Relaxed structures: NiAl

In NiAl, one Ni atom in 16 was replaced by Li, Mn or Co. All runs used one cell of 32 atoms, in which the atoms and the lattice relaxed.

Li substituting for Ni in NiAl (R-3m), 1 in 16, relaxed in PBE:
{"group": "R-3m", "cell": {"a": 10.942, "c": 11.769}, "sites": [["Al", "3b", 0, 0, 0.5], ["Al", "9d", 0, 0.5, 0.5], ["Al", "18g", 0, 0.2495, 0.5], ["Al", "18h", 0.0853, 0.1705, 0.1711], ["Li", "3a", 0, 0, 0], ["Ni", "9e", 0, 0.5, 0], ["Ni", "18f", 0, 0.2498, 0], ["Ni", "18h", 0.0836, 0.1671, 0.6656]]}

Mn substituting for Ni in NiAl (R-3m), 1 in 16, spin-polarized, relaxed in PBE:
{"group": "R-3m", "cell": {"a": 10.92, "c": 11.8}, "sites": [["Al", "3b", 0, 0, 0.5], ["Al", "9d", 0, 0.5, 0.5], ["Al", "18g", 0, 0.2503, 0.5], ["Al", "18h", 0.0838, 0.1677, 0.1722], ["Mn", "3a", 0, 0, 0], ["Ni", "9e", 0, 0.5, 0], ["Ni", "18f", 0, 0.2471, 0], ["Ni", "18h", 0.0843, 0.1685, 0.6647]]}

Co substituting for Ni in NiAl (R-3m), 1 in 16, relaxed in PBE:
{"group": "R-3m", "cell": {"a": 10.921, "c": 11.7}, "sites": [["Al", "3b", 0, 0, 0.5], ["Al", "9d", 0, 0.5, 0.5], ["Al", "18g", 0, 0.25, 0.5], ["Al", "18h", 0.0828, 0.1656, 0.1658], ["Co", "3a", 0, 0, 0], ["Ni", "9e", 0, 0.5, 0], ["Ni", "18f", 0, 0.2503, 0], ["Ni", "18h", 0.0834, 0.1668, 0.6666]]}
